Relaxed structures: AlSiCN

Biaxial strain was applied to AlSiCN in the (0001) plane. Positive strain is tensile. Indices refer to the conventional cell of the ordered crystal (P3m1). The atoms and the rest of the lattice relaxed, so that the only stress is the imposed one.

AlSiCN (P3m1), relaxed in vdW-DF-cx (SIESTA):
{"group": "P3m1", "cell": {"a": 3.113, "c": 5.066}, "sites": [["Al", "1a", 0, 0, 0.9999], ["C", "1a", 0, 0, 0.6021], ["N", "1b", "1/3", "2/3", 0.1294], ["Si", "1b", "1/3", "2/3", 0.4899]]}

AlSiCN (P3m1), -2.4% biaxial strain in the (0001) plane, relaxed in r2SCAN (our DFT code):
{"group": "P3m1", "cell": {"a": 3.017, "c": 5.064}, "sites": [["Al", "1a", 0, 0, 0.997], ["C", "1a", 0, 0, 0.6037], ["N", "1b", "1/3", "2/3", 0.1322], ["Si", "1b", "1/3", "2/3", 0.4884]]}

AlSiCN (P3m1), -2.4% biaxial strain in the (0001) plane, relaxed in PBEsol (VASP):
{"group": "P3m1", "cell": {"a": 3.021, "c": 5.075}, "sites": [["Al", "1a", 0, 0, 0.9965], ["C", "1a", 0, 0, 0.6038], ["N", "1b", "1/3", "2/3", 0.1325], ["Si", "1b", "1/3", "2/3", 0.4884]]}

AlSiCN (P3m1), -2.4% biaxial strain in the (0001) plane, relaxed in LDA (our DFT code):
{"group": "P3m1", "cell": {"a": 2.998, "c": 5.038}, "sites": [["Al", "1a", 0, 0, 0.9963], ["C", "1a", 0, 0, 0.6039], ["N", "1b", "1/3", "2/3", 0.1325], ["Si", "1b", "1/3", "2/3", 0.4886]]}

AlSiCN (P3m1), -2.4% biaxial strain in the (0001) plane, relaxed in vdW-DF-cx (SIESTA):
{"group": "P3m1", "cell": {"a": 3.038, "c": 5.108}, "sites": [["Al", "1a", 0, 0, 0.9964], ["C", "1a", 0, 0, 0.6046], ["N", "1b", "1/3", "2/3", 0.1321], ["Si", "1b", "1/3", "2/3", 0.4883]]}

AlSiCN (P3m1), -1.2% biaxial strain in the (0001) plane, relaxed in r2SCAN (our DFT code):
{"group": "P3m1", "cell": {"a": 3.054, "c": 5.043}, "sites": [["Al", "1a", 0, 0, 0.9987], ["C", "1a", 0, 0, 0.6025], ["N", "1b", "1/3", "2/3", 0.1309], ["Si", "1b", "1/3", "2/3", 0.4891]]}

AlSiCN (P3m1), -1.2% biaxial strain in the (0001) plane, relaxed in PBEsol (VASP):
{"group": "P3m1", "cell": {"a": 3.058, "c": 5.051}, "sites": [["Al", "1a", 0, 0, 0.9983], ["C", "1a", 0, 0, 0.6026], ["N", "1b", "1/3", "2/3", 0.1311], ["Si", "1b", "1/3", "2/3", 0.4893]]}

AlSiCN (P3m1), -1.2% biaxial strain in the (0001) plane, relaxed in LDA (our DFT code):
{"group": "P3m1", "cell": {"a": 3.035, "c": 5.014}, "sites": [["Al", "1a", 0, 0, 0.9981], ["C", "1a", 0, 0, 0.6026], ["N", "1b", "1/3", "2/3", 0.1311], ["Si", "1b", "1/3", "2/3", 0.4895]]}

AlSiCN (P3m1), -1.2% biaxial strain in the (0001) plane, relaxed in vdW-DF-cx (SIESTA):
{"group": "P3m1", "cell": {"a": 3.076, "c": 5.086}, "sites": [["Al", "1a", 0, 0, 0.9982], ["C", "1a", 0, 0, 0.6033], ["N", "1b", "1/3", "2/3", 0.1307], ["Si", "1b", "1/3", "2/3", 0.4891]]}

AlSiCN (P3m1), +1.2% biaxial strain in the (0001) plane, relaxed in r2SCAN (our DFT code):
{"group": "P3m1", "cell": {"a": 3.128, "c": 5.001}, "sites": [["Al", "1a", 0, 0, 0.002], ["C", "1a", 0, 0, 0.6005], ["N", "1b", "1/3", "2/3", 0.1285], ["Si", "1b", "1/3", "2/3", 0.4903]]}

AlSiCN (P3m1), +1.2% biaxial strain in the (0001) plane, relaxed in PBEsol (VASP):
{"group": "P3m1", "cell": {"a": 3.132, "c": 5.004}, "sites": [["Al", "1a", 0, 0, 0.0019], ["C", "1a", 0, 0, 0.6002], ["N", "1b", "1/3", "2/3", 0.1284], ["Si", "1b", "1/3", "2/3", 0.4908]]}

AlSiCN (P3m1), +1.2% biaxial strain in the (0001) plane, relaxed in LDA (our DFT code):
{"group": "P3m1", "cell": {"a": 3.109, "c": 4.967}, "sites": [["Al", "1a", 0, 0, 0.0017], ["C", "1a", 0, 0, 0.6002], ["N", "1b", "1/3", "2/3", 0.1283], ["Si", "1b", "1/3", "2/3", 0.491]]}

AlSiCN (P3m1), +1.2% biaxial strain in the (0001) plane, relaxed in vdW-DF-cx (SIESTA):
{"group": "P3m1", "cell": {"a": 3.15, "c": 5.045}, "sites": [["Al", "1a", 0, 0, 0.0016], ["C", "1a", 0, 0, 0.601], ["N", "1b", "1/3", "2/3", 0.1282], ["Si", "1b", "1/3", "2/3", 0.4905]]}

AlSiCN (P3m1), +2.4% biaxial strain in the (0001) plane, relaxed in r2SCAN (our DFT code):
{"group": "P3m1", "cell": {"a": 3.165, "c": 4.979}, "sites": [["Al", "1a", 0, 0, 0.0037], ["C", "1a", 0, 0, 0.5996], ["N", "1b", "1/3", "2/3", 0.1274], ["Si", "1b", "1/3", "2/3", 0.4907]]}

AlSiCN (P3m1), +2.4% biaxial strain in the (0001) plane, relaxed in PBEsol (VASP):
{"group": "P3m1", "cell": {"a": 3.169, "c": 4.98}, "sites": [["Al", "1a", 0, 0, 0.0037], ["C", "1a", 0, 0, 0.5992], ["N", "1b", "1/3", "2/3", 0.1271], ["Si", "1b", "1/3", "2/3", 0.4914]]}

AlSiCN (P3m1), +2.4% biaxial strain in the (0001) plane, relaxed in LDA (our DFT code):
{"group": "P3m1", "cell": {"a": 3.146, "c": 4.943}, "sites": [["Al", "1a", 0, 0, 0.0035], ["C", "1a", 0, 0, 0.5992], ["N", "1b", "1/3", "2/3", 0.127], ["Si", "1b", "1/3", "2/3", 0.4916]]}

AlSiCN (P3m1), +2.4% biaxial strain in the (0001) plane, relaxed in vdW-DF-cx (SIESTA):
{"group": "P3m1", "cell": {"a": 3.188, "c": 5.022}, "sites": [["Al", "1a", 0, 0, 0.0033], ["C", "1a", 0, 0, 0.6], ["N", "1b", "1/3", "2/3", 0.1269], ["Si", "1b", "1/3", "2/3", 0.4912]]}

AlSiCN (P3m1), +2.4% biaxial strain in the (0001) plane, other dimensions held, relaxed in r2SCAN (our DFT code):
{"group": "P3m1", "cell": {"a": 3.165, "c": 5.022}, "sites": [["Al", "1a", 0, 0, 0.0029], ["C", "1a", 0, 0, 0.6], ["N", "1b", "1/3", "2/3", 0.1283], ["Si", "1b", "1/3", "2/3", 0.4901]]}

AlSiCN (P3m1), +2.4% biaxial strain in the (0001) plane, other dimensions held, relaxed in PBEsol (VASP):
{"group": "P3m1", "cell": {"a": 3.169, "c": 5.028}, "sites": [["Al", "1a", 0, 0, 0.0028], ["C", "1a", 0, 0, 0.5997], ["N", "1b", "1/3", "2/3", 0.1282], ["Si", "1b", "1/3", "2/3", 0.4907]]}

AlSiCN (P3m1), +2.4% biaxial strain in the (0001) plane, other dimensions held, relaxed in LDA (our DFT code):
{"group": "P3m1", "cell": {"a": 3.146, "c": 4.991}, "sites": [["Al", "1a", 0, 0, 0.0026], ["C", "1a", 0, 0, 0.5997], ["N", "1b", "1/3", "2/3", 0.1282], ["Si", "1b", "1/3", "2/3", 0.4909]]}

AlSiCN (P3m1), +2.4% biaxial strain in the (0001) plane, other dimensions held, relaxed in vdW-DF-cx (SIESTA):
{"group": "P3m1", "cell": {"a": 3.188, "c": 5.066}, "sites": [["Al", "1a", 0, 0, 0.0024], ["C", "1a", 0, 0, 0.6005], ["N", "1b", "1/3", "2/3", 0.1279], ["Si", "1b", "1/3", "2/3", 0.4905]]}
